Crystal record: Rh3CuGa4 (I4/mmm)

The starting structure is a calculated one from the Alexandria database (agm005938183).

The geometry is from PBEsol (420 eV cutoff) under symmetry constraints. Single-point runs followed with the hybrid HSE06. Values from the machine-learned potential MACE-MPA-0 follow a separate relaxation.

Computing times, on virtual CPUs of a shared AMD EPYC server
Method | k-points | One run
PBEsol | 10×10×10 | 52 s on 1 CPU
r2SCAN | 10×10×10 | 43 s on 1 CPU
HSE06 | 10×10×10 | 66 s on 16 CPUs
MACE-MPA-0 | n/a | under 1 s on 1 CPU
One run is the wall time to compute the 8-atom cell from scratch, at fixed geometry with those k-points, plus any analysis of its bands, orbitals and charges, which differs between methods.

HSE06 tends to make a metal's bands too wide and its moments too large, so a GGA is often nearer to measurement. The density of states is a broadened average over interpolated bands, and can be 20% or more from the value at the Fermi level itself.

data_Rh3CuGa4
_symmetry_space_group_name_H-M 'I4/mmm'
_symmetry_Int_Tables_number 139
_cell_length_a 4.025
_cell_length_b 4.025
_cell_length_c 13.304
_cell_angle_alpha 90
_cell_angle_beta 90
_cell_angle_gamma 90
loop_
_atom_site_label
_atom_site_fract_x
_atom_site_fract_y
_atom_site_fract_z
Cu1 0 0 0.5
Ga1 0 0.5 0.1262
Rh1 0 0 0
Rh2 0 0 0.239

Property | Method and value
Formation energy (eV/atom) | PBEsol gives −0.524, MACE-MPA-0 gives −0.513
Volume per atom (Å³) | PBEsol gives 13.47, MACE-MPA-0 gives 13.95
Bulk modulus (GPa) | PBEsol gives 178, MACE-MPA-0 gives 157
Density of states at E_F (states/eV per atom) | PBEsol gives 0.30, HSE06 gives 0.19
Shear modulus (GPa) | PBEsol gives 61, MACE-MPA-0 gives 33
Debye temperature from elasticity (K) | PBEsol gives 346, MACE-MPA-0 gives 260
Highest phonon at Γ (cm⁻¹) | PBEsol gives 256, MACE-MPA-0 gives 198

It has no band gap in PBEsol. It has none in HSE06 either.

At 0 K, PBEsol finds no imaginary vibration at the zone centre, though MACE-MPA-0 finds it unstable, with imaginary vibration in a supercell of 64 atoms (down to 40i cm⁻¹).